Crystal record: Zr5MoRh4 (P4/mmm)

The starting structure is a calculated one from the Alexandria database (agm003649066).

Our DFT code relaxed the cell in r2SCAN, with our DFT code's soft PAW datasets, plane waves to 500 eV, Gaussian smearing of 0.1 eV. That geometry also served for the hybrid HSE06 (our DFT code). A copy was also relaxed with PBEsol (our DFT code) and the machine-learned potential PET-OMAD-S.

Computing times, on virtual CPUs of a shared AMD EPYC server
Method | k-points | One run
r2SCAN (our DFT code) | 9×9×2 | 57 s on 1 CPU
r2SCAN (VASP) | 9×9×2 | not given
PBEsol (our DFT code) | 9×9×2 | 24 s on 1 CPU
r2SCAN (our DFT code, second run) | 9×9×2 | 37 s on 1 CPU
HSE06 (our DFT code) | 9×9×2 | 36 s on 6 CPUs
HSE12s (our DFT code) | 9×9×2 | 36 s on 6 CPUs
PET-OMAD-S | n/a | under 1 s on 1 CPU
One run is the wall time to compute the 10-atom cell from scratch, at fixed geometry with those k-points, plus any analysis of its bands, orbitals and charges, which differs between methods.

HSE06 tends to make a metal's bands too wide and its moments too large, so a GGA is often nearer to measurement. The density of states is a broadened average over interpolated bands, and can be 20% or more from the value at the Fermi level itself.

data_Zr5MoRh4
_symmetry_space_group_name_H-M 'P4/mmm'
_symmetry_Int_Tables_number 123
_cell_length_a 3.331
_cell_length_b 3.331
_cell_length_c 16.066
_cell_angle_alpha 90
_cell_angle_beta 90
_cell_angle_gamma 90
loop_
_atom_site_label
_atom_site_fract_x
_atom_site_fract_y
_atom_site_fract_z
Zr1 0 0 0
Zr2 0 0 0.1979
Zr3 0 0 0.4
Mo1 0.5 0.5 0.5
Rh1 0.5 0.5 0.0986
Rh2 0.5 0.5 0.2928

Property | Method and value
Formation energy (eV/atom) | r2SCAN gives −0.679, PBEsol gives −0.633, PET-OMAD-S gives −0.646
Volume per atom (Å³) | r2SCAN gives 17.83, PBEsol gives 17.35, PET-OMAD-S gives 17.37
Bulk modulus (GPa) | PBEsol gives 177, PET-OMAD-S gives 160
Density of states at E_F (states/eV per atom) | r2SCAN gives 0.77, HSE06 gives 0.63, PBEsol gives 0.80
Shear modulus (GPa) | PBEsol gives 46, PET-OMAD-S gives 41
Debye temperature from elasticity (K) | PBEsol gives 290, PET-OMAD-S gives 274
Highest phonon at Γ (cm⁻¹) | PBEsol gives 244, PET-OMAD-S gives 241

It has no band gap in r2SCAN, and the states at the Fermi level are mainly Zr d and Rh d. It has none in HSE06 or HSE12s either.

At 0 K, PBEsol finds no imaginary vibration at the zone centre.